Relaxed structures: AlB2N3

Hydrostatic pressure was applied to AlB2N3. The atoms and the lattice relaxed at each pressure.

AlB2N3 (Cmc21), relaxed in optB88-vdW (VASP):
{"group": "Cmc2_1", "cell": {"a": 2.732, "b": 14.663, "c": 4.385}, "sites": [["Al", "4a", 0, 0.2167, 0.4884], ["B", "4a", 0, 0.1017, 0.0004], ["B", "4a", 0, 0.4524, 0.9952], ["N", "4a", 0, 0.0948, 0.3637], ["N", "4a", 0, 0.2045, 0.9083], ["N", "4a", 0, 0.4473, 0.369]]}

AlB2N3 (Cmc21), at 4 GPa, relaxed in PBE (GPAW):
{"group": "Cmc2_1", "cell": {"a": 2.719, "b": 14.688, "c": 4.346}, "sites": [["Al", "4a", 0, 0.2162, 0.4837], ["B", "4a", 0, 0.1011, 0.0006], ["B", "4a", 0, 0.4527, 0.9963], ["N", "4a", 0, 0.0938, 0.3644], ["N", "4a", 0, 0.2036, 0.9106], ["N", "4a", 0, 0.4473, 0.3694]]}

AlB2N3 (Cmc21), at 4 GPa, relaxed in optB88-vdW (VASP):
{"group": "Cmc2_1", "cell": {"a": 2.718, "b": 14.619, "c": 4.359}, "sites": [["Al", "4a", 0, 0.2165, 0.0131], ["B", "4a", 0, 0.1016, 0.4996], ["B", "4a", 0, 0.4524, 0.5042], ["N", "4a", 0, 0.0946, 0.1359], ["N", "4a", 0, 0.2044, 0.5914], ["N", "4a", 0, 0.4473, 0.1308]]}

AlB2N3 (Cmc21), at 8 GPa, relaxed in PBE (GPAW):
{"group": "Cmc2_1", "cell": {"a": 2.707, "b": 14.648, "c": 4.32}, "sites": [["Al", "4a", 0, 0.216, 0.482], ["B", "4a", 0, 0.101, 0.0006], ["B", "4a", 0, 0.4527, 0.9968], ["N", "4a", 0, 0.0936, 0.3649], ["N", "4a", 0, 0.2034, 0.911], ["N", "4a", 0, 0.4473, 0.3696]]}

AlB2N3 (Cmc21), at 8 GPa, relaxed in optB88-vdW (VASP):
{"group": "Cmc2_1", "cell": {"a": 2.705, "b": 14.577, "c": 4.333}, "sites": [["Al", "4a", 0, 0.2164, 0.4854], ["B", "4a", 0, 0.1015, 0.0003], ["B", "4a", 0, 0.4524, 0.9963], ["N", "4a", 0, 0.0944, 0.3645], ["N", "4a", 0, 0.2043, 0.909], ["N", "4a", 0, 0.4472, 0.3694]]}

AlB2N3 (Cmc21), at 12 GPa, relaxed in PBE (GPAW):
{"group": "Cmc2_1", "cell": {"a": 2.694, "b": 14.609, "c": 4.295}, "sites": [["Al", "4a", 0, 0.2158, 0.4804], ["B", "4a", 0, 0.1008, 0.0006], ["B", "4a", 0, 0.4527, 0.9974], ["N", "4a", 0, 0.0934, 0.3654], ["N", "4a", 0, 0.2033, 0.9114], ["N", "4a", 0, 0.4473, 0.3699]]}

AlB2N3 (Cmc21), at 12 GPa, relaxed in optB88-vdW (VASP):
{"group": "Cmc2_1", "cell": {"a": 2.693, "b": 14.538, "c": 4.309}, "sites": [["Al", "4a", 0, 0.2162, 0.4839], ["B", "4a", 0, 0.1013, 0.0003], ["B", "4a", 0, 0.4524, 0.9968], ["N", "4a", 0, 0.0942, 0.3649], ["N", "4a", 0, 0.2041, 0.9094], ["N", "4a", 0, 0.4472, 0.3696]]}

AlB2N3 (Cmc21), at 16 GPa, relaxed in r2SCAN (VASP):
{"group": "Cmc2_1", "cell": {"a": 2.676, "b": 14.458, "c": 4.267}, "sites": [["Al", "4a", 0, 0.216, 0.4813], ["B", "4a", 0, 0.1013, 0.0006], ["B", "4a", 0, 0.4525, 0.9976], ["N", "4a", 0, 0.0941, 0.3658], ["N", "4a", 0, 0.2044, 0.9096], ["N", "4a", 0, 0.4471, 0.3702]]}

AlB2N3 (Cmc21), at 16 GPa, relaxed in PBE (GPAW):
{"group": "Cmc2_1", "cell": {"a": 2.683, "b": 14.573, "c": 4.272}, "sites": [["Al", "4a", 0, 0.2156, 0.4787], ["B", "4a", 0, 0.1007, 0.0006], ["B", "4a", 0, 0.4527, 0.9978], ["N", "4a", 0, 0.0932, 0.3658], ["N", "4a", 0, 0.2032, 0.9119], ["N", "4a", 0, 0.4473, 0.3702]]}

AlB2N3 (Cmc21), at 16 GPa, relaxed in optB88-vdW (VASP):
{"group": "Cmc2_1", "cell": {"a": 2.682, "b": 14.502, "c": 4.286}, "sites": [["Al", "4a", 0, 0.216, 0.0175], ["B", "4a", 0, 0.1012, 0.4996], ["B", "4a", 0, 0.4524, 0.5027], ["N", "4a", 0, 0.094, 0.1347], ["N", "4a", 0, 0.204, 0.5902], ["N", "4a", 0, 0.4472, 0.1302]]}
